Ba7Co4Ge9 (Fmm2)

The starting structure is that of Ba7Al4Ge9 (Fmm2), with Al replaced by Co.

Method
VASP relaxed the atoms and the lattice in PBE, with PBE PAW potentials (Co, Ge_d, Ba_sv_GW), a 520 eV cutoff, Gaussian smearing of 0.1 eV and 4×4×4 k-points along the computed cell's own vectors. The spins are collinear and spin–orbit coupling is left out, so no moment has an orbital part. An atom's moment is the part within a sphere round it, so the atoms' moments needn't add up to the cell's. In a test, such moments on V to Ni lay typically 0.2 to 0.4 μB from measured ordered moments. In a test, a search of spin orders like the one below ended with antiparallel spins for three in four known antiferromagnets, and with parallel ones for seven in eight ferromagnets.

Computing times, on virtual CPUs of a shared Intel Xeon server
Method | k-points | Work | Runs | Total CPU time
PBE (VASP) | 4×4×4 | 1 cell of 20 atoms, relaxed | 9 | 25 h
A total includes any relaxation, mostly from another method's geometry, and further runs for band edges, spin states, other properties or references, whose cells and meshes can differ.

The PBE formation energy is against the pure elements, each relaxed by the same method, and has no fitted corrections. In a test on known compounds, such values lay typically 0.05 eV per atom from measured enthalpies, and over 0.18 in one case of ten. It doesn't show whether the crystal is stable against other compounds.

Structure
The crystal is orthorhombic (Fmm2). Its 20-atom cell in JSON:
{"lattice_angstrom": [[5.1427, 0.0, 4.3562], [5.1427, 0.0, -4.3562], [0.0, 12.2957, 4.3562]], "species": ["Co", "Co", "Co", "Co", "Ge", "Ge", "Ge", "Ge", "Ge", "Ge", "Ge", "Ge", "Ge", "Ba", "Ba", "Ba", "Ba", "Ba", "Ba", "Ba"], "fractional": [[0.5917, 0.4083, 0.3908], [0.9825, 0.0175, 0.6092], [0.0826, 0.9174, 0.8894], [0.972, 0.028, 0.1106], [0.7065, 0.2935, 0.694], [0.0735, 0.9265, 0.4215], [0.8361, 0.795, 0.0], [0.1678, 0.8322, 0.7017], [0.8695, 0.1305, 0.2983], [0.205, 0.1639, 0.0], [0.2503, 0.7497, 0.0], [0.4006, 0.5994, 0.306], [0.495, 0.505, 0.5785], [0.6378, 0.3622, 0.0], [0.1723, 0.3727, 0.7908], [0.037, 0.463, 0.5], [0.6273, 0.8277, 0.7908], [0.9631, 0.5818, 0.2092], [0.537, 0.963, 0.5], [0.4182, 0.0369, 0.2092]]}

Spin moments in μB, in the same order of atoms:
PBE: 1.00 −1.00 0.24 −0.24 −0.02 −0.02 0.00 −0.01 0.01 0.00 0.00 0.02 0.02 0.00 0.00 0.00 0.00 0.00 0.00 0.00

Results
Net spin moment of the 20-atom cell: PBE gives 0.00 μB
Formation energy: PBE gives −0.392 eV/atom
Volume: PBE gives 27.55 Å³ per atom

In PBE the state given has antiparallel spins that cancel, and no gap or one of under 0.1 eV. Its spins started with sizes of 2.5 μB on some of the Co. The crystal was first relaxed from a start with parallel spins, and one other pattern of signs was then tried at that geometry. That lay 17 meV per atom of Co below the first state, so it was relaxed in its turn and is the one given. The first had parallel spins, with a net moment of 2.05 μB for this cell. An order that wasn't tried may lie lower. The relaxation kept the symmetry of the atoms and their starting spins. Any distortions of under 0.02 Å were then averaged out.